Relaxed structures: CsIn5S8

One point defect at a time was put into CsIn5S8: S vacancy (site 2 of 4); S vacancy (site 4 of 4); In vacancy (site 2 of 3). The perfect cell has 28 atoms. Its lattice was held, and the atoms relaxed.

CsIn5S8 (C2/m), relaxed in r2SCAN+D3(BJ):
{"group": "C2/m", "cell": {"a": 19.096, "b": 3.865, "c": 9.298, "beta": 102.4}, "sites": [["Cs", "2a", 0, 0, 0], ["In", "2d", 0, 0.5, 0.5], ["In", "4i", 0.1516, 0, 0.4362], ["In", "4i", 0.2085, 0, 0.8411], ["S", "4i", 0.0791, 0.5, 0.3052], ["S", "4i", 0.081, 0, 0.6406], ["S", "4i", 0.1664, 0.5, 0.9866], ["S", "4i", 0.2347, 0.5, 0.652]]}

CsIn5S8 (C2/m), relaxed in HSE06:
{"group": "C2/m", "cell": {"a": 19.164, "b": 3.892, "c": 9.417, "beta": 102.19}, "sites": [["Cs", "2a", 0, 0, 0], ["In", "2d", 0, 0.5, 0.5], ["In", "4i", 0.149, 0, 0.4267], ["In", "4i", 0.2123, 0, 0.8388], ["S", "4i", 0.0765, 0.5, 0.3027], ["S", "4i", 0.0833, 0, 0.6317], ["S", "4i", 0.1673, 0.5, 0.9773], ["S", "4i", 0.2373, 0.5, 0.6542]]}

A neutral S vacancy (site 2 of 4) in CsIn5S8 (C2/m), 28-atom cell, relaxed in r2SCAN:
27
Lattice="0 7.7793 0 2.0023 0 -9.1748 -9.5953 -1.9448 0.0338" pbc="T T T"
S -1.132 1.948 -9.115
Cs -7.491 1.959 -9.093
S -1.317 5.866 -8.948
In -2.275 0.134 -7.756
In -2.218 3.791 -7.751
S -6.796 -0.066 -6.316
S -6.783 3.96 -6.312
S -3.288 1.946 -6.044
S -0.482 3.949 -5.783
In -4.895 5.827 -5.791
S -0.504 -0.05 -5.746
In -5.676 1.951 -5.303
In -8.525 -0.107 -4.45
In -8.567 3.954 -4.459
In -2.034 0.033 -3.754
In -2.057 3.828 -3.844
S -7.322 1.936 -3.325
S -4.416 -0.002 -3.213
S -4.426 3.892 -3.226
S -7.546 5.809 -3.023
S -0.866 1.968 -2.712
S -0.957 5.793 -2.723
In -5.232 1.957 -1.526
In -5.335 5.842 -1.539
S -6.329 0.036 -0.127
S -6.296 3.878 -0.106
Cs -9.546 5.818 0.028

A neutral S vacancy (site 2 of 4) in CsIn5S8 (C2/m), 28-atom cell, relaxed in PBEsol:
27
Lattice="0 7.7211 0 1.9531 0 -9.0633 -9.5221 -1.9303 -0.002" pbc="T T T"
Cs -7.461 1.944 -9.008
S -1.152 1.929 -9.045
S -1.327 5.819 -8.882
In -2.297 0.123 -7.675
In -2.237 3.765 -7.67
S -6.741 -0.076 -6.301
S -6.732 3.946 -6.291
S -3.237 1.938 -5.948
S -0.509 -0.057 -5.695
S -0.466 3.915 -5.726
In -4.841 5.786 -5.718
In -5.639 1.938 -5.272
In -8.488 -0.101 -4.457
In -8.506 3.927 -4.436
In -2.058 3.798 -3.801
In -2.035 0.032 -3.708
S -7.282 1.917 -3.306
S -4.428 -0.01 -3.238
S -4.44 3.875 -3.249
S -7.534 5.778 -2.979
S -0.871 1.954 -2.652
S -0.96 5.747 -2.663
In -5.212 1.942 -1.526
In -5.31 5.798 -1.542
S -6.309 0.032 -0.127
S -6.277 3.85 -0.107
Cs -9.483 5.774 -0.002

A neutral S vacancy (site 2 of 4) in CsIn5S8 (C2/m), 28-atom cell, relaxed in r2SCAN+D3(BJ):
27
Lattice="0 7.7302 0 1.9789 0 -9.0848 -9.5479 -1.9325 0.0194" pbc="T T T"
S -1.138 1.932 -9.051
Cs -7.478 1.948 -9.009
Cs -7.567 5.779 -9.05
S -1.307 5.825 -8.903
In -2.27 0.117 -7.685
In -2.211 3.776 -7.685
S -6.737 -0.066 -6.267
S -6.727 3.946 -6.258
S -3.251 1.945 -5.974
S -0.441 3.92 -5.752
In -4.834 5.795 -5.778
S -0.488 -0.055 -5.717
In -5.633 1.945 -5.225
In -8.489 -0.104 -4.429
In -8.524 3.929 -4.423
In -2.058 3.794 -3.839
In -2.037 0.034 -3.737
S -7.311 1.922 -3.269
S -4.418 -0.002 -3.21
S -4.425 3.869 -3.218
S -7.543 5.777 -2.968
S -0.876 1.955 -2.682
S -0.977 5.752 -2.699
In -5.232 1.944 -1.506
In -5.331 5.803 -1.537
S -6.317 0.029 -0.106
S -6.286 3.858 -0.086

A neutral S vacancy (site 4 of 4) in CsIn5S8 (C2/m), 28-atom cell, relaxed in r2SCAN:
27
Lattice="0 7.7793 0 2.0023 0 -9.1748 -9.5953 -1.9448 0.0338" pbc="T T T"
S -1.251 1.95 -8.996
S -1.26 5.834 -9
In -2.437 0.017 -7.697
In -2.438 3.875 -7.67
S -6.517 3.896 -6.461
S -6.777 -0.025 -6.312
S -3.204 1.928 -6.063
S -3.251 5.855 -6.058
S -0.334 -0.042 -5.753
S -0.345 3.942 -5.727
In -5.512 1.88 -5.213
In -5.542 5.872 -5.112
In -8.427 3.89 -4.871
In 0.917 1.944 -4.512
In -1.907 -0.396 -3.715
In -1.885 4.325 -3.653
S -7.305 2.005 -3.354
S -7.392 5.756 -3.312
S -4.375 -0.017 -3.218
S -4.341 3.928 -3.192
S -0.974 1.954 -2.779
In -5.243 1.964 -1.479
In -5.256 5.814 -1.475
S -6.392 0 -0.228
S -6.39 3.885 -0.188
Cs -9.588 1.923 0.033
Cs -9.578 5.836 -0.001

A neutral S vacancy (site 4 of 4) in CsIn5S8 (C2/m), 28-atom cell, relaxed in PBEsol:
27
Lattice="0 7.7211 0 1.9531 0 -9.0633 -9.5221 -1.9303 -0.002" pbc="T T T"
S -1.25 1.935 -8.921
S -1.262 5.789 -8.926
In -2.437 0.018 -7.62
In -2.435 3.843 -7.592
S -6.489 3.868 -6.453
S -6.753 -0.023 -6.299
S -3.154 1.911 -5.956
S -3.212 5.812 -5.97
S -0.352 -0.033 -5.704
S -0.369 3.904 -5.675
In -5.488 1.871 -5.191
In -5.524 5.828 -5.089
In -8.387 3.86 -4.85
In 0.892 1.931 -4.45
In -1.913 -0.387 -3.671
In -1.892 4.292 -3.605
S -7.273 1.993 -3.334
S -7.362 5.711 -3.287
S -4.383 -0.015 -3.209
S -4.35 3.892 -3.198
S -0.986 1.94 -2.713
In -5.207 1.948 -1.481
In -5.225 5.77 -1.476
S -6.362 0.002 -0.221
S -6.358 3.853 -0.181
Cs -9.504 -1.927 -0.04
Cs -9.506 1.906 -0.007

A neutral S vacancy (site 4 of 4) in CsIn5S8 (C2/m), 28-atom cell, relaxed in r2SCAN+D3(BJ):
27
Lattice="0 7.7302 0 1.9789 0 -9.0848 -9.5479 -1.9325 0.0194" pbc="T T T"
S -1.239 1.937 -8.938
S -1.249 5.797 -8.948
In -2.416 0.018 -7.628
In -2.414 3.849 -7.6
S -6.486 3.869 -6.418
S -6.744 -0.021 -6.274
S -3.173 1.915 -5.992
S -3.228 5.819 -5.999
S -0.326 -0.042 -5.724
S -0.342 3.915 -5.698
In -5.481 1.871 -5.158
In -5.521 5.834 -5.067
In -8.392 3.863 -4.831
In 0.905 1.932 -4.472
In -1.905 -0.394 -3.688
In -1.885 4.3 -3.624
S -7.298 1.992 -3.307
S -7.381 5.721 -3.267
S -4.372 -0.014 -3.198
S -4.34 3.899 -3.183
S -0.989 1.941 -2.749
In -5.233 1.95 -1.465
In -5.254 5.778 -1.461
S -6.378 0.001 -0.206
S -6.371 3.859 -0.168
Cs -9.539 1.918 0.005
Cs 0 7.727 -0.037

A neutral S vacancy (site 4 of 4) in CsIn5S8 (C2/m), 28-atom cell, relaxed in HSE06:
27
Lattice="0 7.783 0 1.9773 0 -9.2066 -9.5821 -1.9458 0.0107" pbc="T T T"
Cs -7.602 1.921 -9.188
S -1.292 1.95 -9.001
S -1.294 5.834 -8.996
In -2.49 0.014 -7.735
In -2.502 3.876 -7.713
S -6.549 3.906 -6.519
S -6.804 -0.022 -6.366
S -3.24 1.929 -6.104
S -3.273 5.852 -6.088
S -0.374 -0.041 -5.728
S -0.376 3.946 -5.703
In -5.548 1.888 -5.299
In -5.563 5.885 -5.189
In -8.439 3.896 -4.913
In 0.903 1.946 -4.518
In -1.902 -0.404 -3.692
In -1.882 4.322 -3.639
S -7.27 2.006 -3.424
S -7.359 5.759 -3.386
S -4.355 -0.026 -3.227
S -4.321 3.927 -3.19
S -0.958 1.954 -2.77
In -5.197 1.964 -1.512
In -5.199 5.818 -1.504
S -6.359 -0.001 -0.28
S -6.367 3.889 -0.245
Cs -9.535 5.843 -0.031

A neutral In vacancy (site 2 of 3) in CsIn5S8 (C2/m), 28-atom cell, spin-polarized, relaxed in r2SCAN:
27
Lattice="0 7.7793 0 2.0023 0 -9.1748 -9.5953 -1.9448 0.0338" pbc="T T T"
S -1.153 1.774 -8.955
In -2.235 -0.298 -7.774
In -2.302 3.782 -7.845
S -6.8 4.117 -6.361
S 1.125 2.249 -6.295
S -0.08 3.888 -6.172
S -3.102 5.469 -6.102
S -0.447 -0.127 -5.918
S -3.231 1.839 -5.937
In -5.28 2.835 -5.032
In -8.48 4.038 -4.537
In -2.007 4.004 -4.259
In -2.107 0.127 -4.001
In -8.215 -0.03 -3.787
S -7.122 2.091 -3.309
S -4.405 -0.076 -3.138
S -4.169 3.775 -2.997
S -0.874 5.849 -2.967
S -0.926 2.101 -2.886
S -7.478 5.687 -2.849
In -5.192 5.761 -1.564
In -5.102 1.756 -1.412
S -6.284 3.73 -0.212
S -6.312 -0.147 -0.061
Cs -0.026 0.044 -0.015
Cs -9.415 2.037 -0.025
S -3.127 5.683 -0.032

A neutral In vacancy (site 2 of 3) in CsIn5S8 (C2/m), 28-atom cell, spin-polarized, relaxed in PBEsol (doubtful):
27
Lattice="0 7.7211 0 1.9531 0 -9.0633 -9.5221 -1.9303 -0.002" pbc="T T T"
S -1.163 1.759 -8.863
In -2.349 3.758 -7.764
In -2.302 -0.277 -7.67
S -6.765 4.12 -6.356
S 0.896 2.184 -6.253
S -0.096 3.956 -6.116
S -3.174 5.425 -6.012
S -3.146 1.828 -5.912
S -0.467 -0.258 -5.849
In -5.186 2.881 -5.068
In -8.384 3.982 -4.466
In -1.971 4.012 -4.194
In -2.049 0.102 -3.907
In -8.166 -0.043 -3.822
S -7.015 2.048 -3.365
S -4.384 -0.077 -3.176
S -4.141 3.74 -2.973
S -0.916 2.101 -2.825
S -7.441 5.649 -2.797
S -0.846 5.795 -2.835
In -5.143 5.733 -1.573
In -5.057 1.732 -1.428
S -6.267 3.699 -0.256
S -6.302 -0.138 -0.096
Cs -0.054 0.048 -0.018
Cs -9.336 2.006 -0.014
S -3.111 5.654 -0.037

A neutral In vacancy (site 2 of 3) in CsIn5S8 (C2/m), 28-atom cell, spin-polarized, relaxed in r2SCAN+D3(BJ):
27
Lattice="0 7.7302 0 1.9789 0 -9.0848 -9.5479 -1.9325 0.0194" pbc="T T T"
S -1.144 1.771 -8.895
In -2.294 3.77 -7.773
In -2.237 -0.277 -7.702
S -6.746 4.092 -6.328
S 1.154 2.25 -6.248
S -0.077 3.87 -6.12
S -3.087 5.469 -6.026
S -0.42 -0.113 -5.872
S -3.209 1.822 -5.906
In -5.271 2.77 -4.993
In -8.445 4.007 -4.526
In -2.002 3.972 -4.206
In -2.109 0.1 -3.969
In -8.188 -0.045 -3.759
S -7.116 2.078 -3.267
S -4.418 -0.074 -3.148
S -4.168 3.747 -2.973
S -0.874 5.809 -2.919
S -0.939 2.072 -2.844
S -7.453 5.631 -2.822
In -5.18 5.731 -1.556
In -5.094 1.748 -1.402
S -6.27 3.717 -0.192
Cs -9.365 2.022 -0.051
S -3.103 5.662 -0.055
S -6.303 -0.14 -0.05
Cs -0.024 0.043 -0.005

A neutral In vacancy (site 2 of 3) in CsIn5S8 (C2/m), 28-atom cell, spin-polarized, relaxed in HSE06:
27
Lattice="0 7.783 0 1.9773 0 -9.2066 -9.5821 -1.9458 0.0107" pbc="T T T"
S -1.189 1.758 -8.969
In -2.336 3.77 -7.887
In -2.263 -0.329 -7.799
S -6.834 4.117 -6.399
S 1.035 2.196 -6.299
S -0.113 3.869 -6.203
S -3.136 5.432 -6.153
S -3.252 1.838 -5.954
S -0.479 -0.119 -5.936
In -5.269 2.891 -5.078
In -8.463 4.057 -4.551
In -2.01 4.034 -4.298
In -2.101 0.173 -4.007
In -8.202 -0.009 -3.82
S -7.098 2.098 -3.371
S -4.383 -0.074 -3.135
S -4.162 3.782 -3.021
S -0.876 5.872 -3.008
S -0.922 2.133 -2.909
S -7.459 5.711 -2.887
In -5.17 5.759 -1.574
In -5.076 1.743 -1.429
S -6.261 3.71 -0.266
S -6.285 -0.157 -0.08
Cs -0.01 0.037 -0.033
Cs -9.412 2.031 -0.021
S -3.129 5.671 -0.025
